HfZr4Ta3S16 (P3m1)

This crystal was built from ZrS2 (P-3m1) by making a 4 + 4 superlattice of Zr and Hf (0001) planes, then replacing 75% of the Hf by Ta in an ordered pattern.

Method
Structure relaxed by PBE+D3(BJ) in the program VASP.

Computing times, on virtual CPUs of a shared server
Method | k-points | One run
PBE+D3(BJ) (VASP) | 11×11×1 | 3.3 min on 8 CPUs
One run is the wall time to compute the 24-atom cell from scratch, at fixed geometry with those k-points, plus any analysis of its bands, orbitals and charges, which differs between methods.

The density of states is a broadened average over interpolated bands, and can be 20% or more from the value at the Fermi level itself. The formation energy's elemental references include the S8 molecule.

Structure
The crystal is trigonal (P3m1). Its primitive cell in extended XYZ format, in Å:
24
Lattice="3.5132 0 0 -1.7566 3.0425 0 0 0 45.8689" pbc="T T T"
S 1.757 1.014 4.284
S 1.757 1.014 10.024
S 1.757 1.014 15.663
S 1.757 1.014 21.312
S 1.757 1.014 27.105
S 1.757 1.014 32.905
S 1.757 1.014 38.699
S 1.757 1.014 44.466
S 0 2.028 1.522
S 0 2.028 7.271
S 0 2.028 12.948
S 0 2.028 18.587
S 0 2.028 24.349
S 0 2.028 30.141
S 0 2.028 35.941
S 0 2.028 41.736
Ta 0 0 0.058
Ta 0 0 11.485
Ta 0 0 17.127
Hf 0 0 5.777
Zr 0 0 22.835
Zr 0 0 28.624
Zr 0 0 34.422
Zr 0 0 40.212

Stability
Its PBE+D3(BJ) energy of mixing from HfZrS4 and ZrTaS4 in the P-3m1 structure is +6 meV/atom.

Properties
Formation energy (eV/atom): PBE+D3(BJ) gives −1.437
Volume per atom (Å³): PBE+D3(BJ) gives 20.43
Density of states within 0.4 eV of E_F (states/eV per atom): PBE+D3(BJ) gives 0.27

It has no band gap in PBE+D3(BJ), and the states at the Fermi level are mainly Ta d.